Relaxed structures: MoAl2

One point defect at a time was put into MoAl2: Mo vacancy; Al-on-Mo antisite; O interstitial. The perfect cell has 36 atoms. Its lattice was held, and the atoms relaxed.

A neutral Mo vacancy in MoAl2 (P4/mmm), 36-atom cell, relaxed in PBE:
{"group": "I4/mmm", "cell": {"a": 9.127, "c": 16.562}, "sites": [["Al", "16n", 0, 0.2423, 0.4155], ["Al", "16n", 0, 0.25, 0.0833], ["Al", "16n", 0, 0.2507, 0.25], ["Mo", "2a", 0, 0, 0], ["Mo", "4c", 0, 0.5, 0], ["Mo", "4e", 0, 0, 0.1667], ["Mo", "4e", 0, 0, 0.3318], ["Mo", "8g", 0, 0.5, 0.1678]]}

A neutral Al-on-Mo antisite in MoAl2 (P4/mmm), 36-atom cell, relaxed in PBE:
{"group": "I4/mmm", "cell": {"a": 9.127, "c": 16.562}, "sites": [["Al", "2b", 0, 0, 0.5], ["Al", "16n", 0, 0.249, 0.2508], ["Al", "16n", 0, 0.2497, 0.0838], ["Al", "16n", 0, 0.2547, 0.4146], ["Mo", "2a", 0, 0, 0], ["Mo", "4c", 0, 0.5, 0], ["Mo", "4e", 0, 0, 0.1684], ["Mo", "4e", 0, 0, 0.3387], ["Mo", "8g", 0, 0.5, 0.169]]}

A neutral O interstitial in MoAl2 (P4/mmm), 36-atom cell, relaxed in PBE:
37
Lattice="6.4538 -6.4538 0 -6.4538 -6.4538 0 0 6.4538 -8.281" pbc="T T T"
Mo -0.052 0.004 -6.951
Mo -0.013 -6.449 -6.929
Mo -3.263 -3.26 -6.934
Mo 3.191 -3.185 -6.934
Al -1.667 -4.888 -5.548
Al 1.604 -4.83 -5.548
Al -1.576 -1.808 -5.548
Al -4.849 -1.615 -5.548
Al 1.569 -1.575 -5.548
Al 4.787 -1.558 -5.548
O -1.744 0.004 -5.546
Al 1.569 1.583 -5.548
Al -1.578 1.814 -5.548
Mo -0.013 -6.449 -4.167
Mo -3.263 -3.26 -4.162
Mo 3.191 -3.185 -4.162
Mo -0.052 0.004 -4.144
Al 1.579 -8.071 -2.796
Al -1.656 -8.038 -2.786
Al -4.847 -4.874 -2.782
Al -1.656 -4.859 -2.786
Al 1.58 -4.829 -2.796
Al 4.844 -4.751 -2.762
Al -1.611 -1.693 -2.763
Al 1.605 -1.574 -2.782
Mo -0.039 -6.449 -1.385
Mo -3.273 -3.223 -1.407
Mo 3.182 -3.223 -1.407
Mo -0.039 0.004 -1.429
Al -1.61 -8.147 -0.052
Al -1.611 -4.752 -0.052
Al 1.579 -11.281 -0.018
Al 1.605 -8.027 -0.032
Al 4.798 -8.039 -0.028
Al 1.605 -4.872 -0.032
Al 4.797 -4.861 -0.028
Al 1.58 -1.617 -0.018
